Orthorhombic Pb2HfZrO6 from first principles

Pb2HfZrO6 was derived from PbZrO3 (Amm2) by replacing 50% of the Zr by Hf in an ordered pattern.

The geometry is from r2SCAN (VASP, 520 eV cutoff) under symmetry constraints. Single-point runs followed with the hybrid HSE06@PBE (GPAW). Values from PBEsol (VASP) follow a separate relaxation.

Computing times, on virtual CPUs of a shared Intel Xeon server
Method | k-points | One run
r2SCAN (VASP) | 5×5×5 | not given
r2SCAN (GPAW) | 5×5×5 | 11 min on 2 CPUs
PBEsol (VASP) | 5×5×5 | not given
HSE06@PBE (GPAW) | 3×3×3 | 3 min on 4 CPUs
One run is the wall time to compute the 10-atom cell from scratch, at fixed geometry with those k-points, plus any analysis of its bands, orbitals and charges, which differs between methods.

A machine-learned potential finds that this structure, once disturbed, distorts and gains at least 6 meV per atom. Spin-orbit coupling is left out of the properties listed below, though the crystal holds Pb.

Property | r2SCAN | HSE06@PBE | PBEsol
Band gap (eV) | 3.13 | 3.68 | 2.59
Formation energy (eV/atom) | −2.807 | n/a | −2.613
Volume per atom (Å³) | 14.44 | n/a | 14.27
Harmonic-mean electron mass (m_e) | 0.347 | n/a | 0.333
Harmonic-mean hole mass (m_e) | 0.60 | n/a | 0.57

In r2SCAN the gap is indirect; the valence edge is mainly O p and Pb s; the conduction edge is mainly Pb p.

At 0 K, the machine-learned potential MACE-MPA-0 finds it unstable, with imaginary vibration at the zone centre (down to 88i cm⁻¹).

The crystal is orthorhombic (Imm2). Its primitive cell in extended XYZ format, in Å:
10
Lattice="0 -5.8598 0 4.125 -2.9299 2.9879 -4.125 2.9299 2.9879" pbc="T T T"
O 2.062 -1.553 1.782
O -2.062 -1.546 1.733
O 2.062 -4.307 1.782
O -2.062 -4.313 1.733
O 0.01 -5.86 3.321
O -0.01 -2.93 0.333
Hf 2.062 -5.86 3.069
Zr -2.062 0 3.027
Pb -0.057 0 5.697
Pb 0.057 -2.93 2.709

Hf has 6 O at 2.02 to 2.15 Å; Zr has 6 O at 2.02 to 2.22 Å; Pb has 5 O at 2.38 to 2.71 Å.